Relaxed structures: Ni3C

A uniaxial stress strained Ni3C along [11-20]. Positive strain is tensile. The atoms and the rest of the lattice relaxed, so that the only stress is the imposed one.

Ni3C (R-3c), relaxed in BEEF-vdW (VASP):
{"group": "R-3c", "cell": {"a": 4.619, "c": 13.041}, "sites": [["C", "6b", 0, 0, 0], ["Ni", "18e", 0, 0.3287, 0.75]]}

Ni3C (R-3c), -1% uniaxial strain along [11-20], relaxed in r2SCAN (our DFT code):
{"group": "C2/c", "cell": {"a": 7.921, "b": 4.505, "c": 5.042, "beta": 121.77}, "sites": [["C", "4d", 0.25, 0.25, 0.5], ["Ni", "4e", 0, 0.423, 0.25], ["Ni", "8f", 0.1633, 0.0869, 0.7485]]}

Ni3C (R-3c), -1% uniaxial strain along [11-20], relaxed in PBEsol (our DFT code):
{"group": "C2/c", "cell": {"a": 7.883, "b": 4.485, "c": 5.03, "beta": 121.68}, "sites": [["C", "4d", 0.25, 0.25, 0.5], ["Ni", "4e", 0, 0.4234, 0.25], ["Ni", "8f", 0.1631, 0.0873, 0.7487]]}

Ni3C (R-3c), -1% uniaxial strain along [11-20], relaxed in BEEF-vdW (VASP):
{"group": "C2/c", "cell": {"a": 8.038, "b": 4.573, "c": 5.125, "beta": 121.72}, "sites": [["C", "4d", 0.25, 0.25, 0.5], ["Ni", "4e", 0, 0.4217, 0.25], ["Ni", "8f", 0.164, 0.0863, 0.7486]]}

Ni3C (R-3c), -1% uniaxial strain along [11-20], relaxed in r2SCAN+rVV10 (our DFT code):
{"group": "C2/c", "cell": {"a": 7.897, "b": 4.492, "c": 5.023, "beta": 121.8}, "sites": [["C", "4d", 0.25, 0.25, 0.5], ["Ni", "4e", 0, 0.4244, 0.25], ["Ni", "8f", 0.1626, 0.0876, 0.7485]]}

Ni3C (R-3c), -1% uniaxial strain along [11-20], relaxed in HSEsol (our DFT code):
{"group": "C2/c", "cell": {"a": 7.86, "b": 4.468, "c": 4.967, "beta": 122.12}, "sites": [["C", "4d", 0.25, 0.25, 0.5], ["Ni", "4e", 0, 0.4221, 0.25], ["Ni", "8f", 0.1639, 0.0862, 0.7481]]}

Ni3C (R-3c), +1% uniaxial strain along [11-20], relaxed in r2SCAN (our DFT code):
{"group": "C2/c", "cell": {"a": 7.847, "b": 4.596, "c": 4.992, "beta": 121.4}, "sites": [["C", "4d", 0.25, 0.25, 0.5], ["Ni", "4e", 0, 0.4221, 0.25], ["Ni", "8f", 0.1641, 0.0857, 0.7515]]}

Ni3C (R-3c), +1% uniaxial strain along [11-20], relaxed in PBEsol (our DFT code):
{"group": "C2/c", "cell": {"a": 7.813, "b": 4.576, "c": 4.98, "beta": 121.34}, "sites": [["C", "4d", 0.25, 0.25, 0.5], ["Ni", "4e", 0, 0.4227, 0.25], ["Ni", "8f", 0.1637, 0.0859, 0.7513]]}

Ni3C (R-3c), +1% uniaxial strain along [11-20], relaxed in BEEF-vdW (VASP):
{"group": "C2/c", "cell": {"a": 7.967, "b": 4.665, "c": 5.075, "beta": 121.36}, "sites": [["C", "4d", 0.25, 0.25, 0.5], ["Ni", "4e", 0, 0.4207, 0.25], ["Ni", "8f", 0.1647, 0.085, 0.7514]]}

Ni3C (R-3c), +1% uniaxial strain along [11-20], relaxed in r2SCAN+rVV10 (our DFT code):
{"group": "C2/c", "cell": {"a": 7.823, "b": 4.582, "c": 4.974, "beta": 121.43}, "sites": [["C", "4d", 0.25, 0.25, 0.5], ["Ni", "4e", 0, 0.4236, 0.25], ["Ni", "8f", 0.1633, 0.0865, 0.7515]]}

Ni3C (R-3c), +1% uniaxial strain along [11-20], relaxed in HSEsol (our DFT code):
{"group": "C2/c", "cell": {"a": 7.78, "b": 4.559, "c": 4.912, "beta": 121.61}, "sites": [["C", "4d", 0.25, 0.25, 0.5], ["Ni", "4e", 0, 0.4207, 0.25], ["Ni", "8f", 0.1647, 0.0854, 0.7519]]}

Ni3C (R-3c), +2% uniaxial strain along [11-20], relaxed in r2SCAN (our DFT code):
{"group": "C2/c", "cell": {"a": 7.814, "b": 4.642, "c": 4.968, "beta": 121.23}, "sites": [["C", "4d", 0.25, 0.25, 0.5], ["Ni", "4e", 0, 0.4214, 0.25], ["Ni", "8f", 0.1644, 0.0852, 0.753]]}

Ni3C (R-3c), +2% uniaxial strain along [11-20], relaxed in PBEsol (our DFT code):
{"group": "C2/c", "cell": {"a": 7.782, "b": 4.621, "c": 4.956, "beta": 121.19}, "sites": [["C", "4d", 0.25, 0.25, 0.5], ["Ni", "4e", 0, 0.4222, 0.25], ["Ni", "8f", 0.164, 0.0852, 0.7527]]}

Ni3C (R-3c), +2% uniaxial strain along [11-20], relaxed in BEEF-vdW (VASP):
{"group": "C2/c", "cell": {"a": 7.936, "b": 4.711, "c": 5.049, "beta": 121.19}, "sites": [["C", "4d", 0.25, 0.25, 0.5], ["Ni", "4e", 0, 0.42, 0.25], ["Ni", "8f", 0.1651, 0.0844, 0.7528]]}

Ni3C (R-3c), +2% uniaxial strain along [11-20], relaxed in r2SCAN+rVV10 (our DFT code):
{"group": "C2/c", "cell": {"a": 7.79, "b": 4.628, "c": 4.95, "beta": 121.27}, "sites": [["C", "4d", 0.25, 0.25, 0.5], ["Ni", "4e", 0, 0.423, 0.25], ["Ni", "8f", 0.1637, 0.0859, 0.7529]]}

Ni3C (R-3c), +2% uniaxial strain along [11-20], relaxed in HSEsol (our DFT code):
{"group": "C2/c", "cell": {"a": 7.748, "b": 4.604, "c": 4.887, "beta": 121.44}, "sites": [["C", "4d", 0.25, 0.25, 0.5], ["Ni", "4e", 0, 0.4198, 0.25], ["Ni", "8f", 0.1651, 0.085, 0.7535]]}

Ni3C (R-3c), +2% uniaxial strain along [11-20], relaxed in HSE06 (our DFT code):
{"group": "C2/c", "cell": {"a": 7.827, "b": 4.65, "c": 4.936, "beta": 121.44}, "sites": [["C", "4d", 0.25, 0.25, 0.5], ["Ni", "4e", 0, 0.4176, 0.25], ["Ni", "8f", 0.1661, 0.084, 0.7535]]}

Ni3C (R-3c), +2% uniaxial strain along [11-20], other dimensions held, relaxed in r2SCAN (our DFT code):
{"group": "C2/c", "cell": {"a": 7.882, "b": 4.642, "c": 5.017, "beta": 121.58}, "sites": [["C", "4d", 0.25, 0.25, 0.5], ["Ni", "4e", 0, 0.4205, 0.25], ["Ni", "8f", 0.1651, 0.0846, 0.7516]]}

Ni3C (R-3c), +2% uniaxial strain along [11-20], other dimensions held, relaxed in PBEsol (our DFT code):
{"group": "C2/c", "cell": {"a": 7.847, "b": 4.621, "c": 5.005, "beta": 121.5}, "sites": [["C", "4d", 0.25, 0.25, 0.5], ["Ni", "4e", 0, 0.4213, 0.25], ["Ni", "8f", 0.1647, 0.0847, 0.7514]]}

Ni3C (R-3c), +2% uniaxial strain along [11-20], other dimensions held, relaxed in BEEF-vdW (VASP):
{"group": "C2/c", "cell": {"a": 8.0, "b": 4.711, "c": 5.1, "beta": 121.53}, "sites": [["C", "4d", 0.25, 0.25, 0.5], ["Ni", "4e", 0, 0.4191, 0.25], ["Ni", "8f", 0.1658, 0.0837, 0.7515]]}

Ni3C (R-3c), +2% uniaxial strain along [11-20], other dimensions held, relaxed in r2SCAN+rVV10 (our DFT code):
{"group": "C2/c", "cell": {"a": 7.858, "b": 4.628, "c": 4.998, "beta": 121.61}, "sites": [["C", "4d", 0.25, 0.25, 0.5], ["Ni", "4e", 0, 0.4221, 0.25], ["Ni", "8f", 0.1643, 0.0854, 0.7516]]}

Ni3C (R-3c), +2% uniaxial strain along [11-20], other dimensions held, relaxed in HSEsol (our DFT code):
{"group": "C2/c", "cell": {"a": 7.818, "b": 4.604, "c": 4.939, "beta": 121.84}, "sites": [["C", "4d", 0.25, 0.25, 0.5], ["Ni", "4e", 0, 0.419, 0.25], ["Ni", "8f", 0.1658, 0.0842, 0.7519]]}
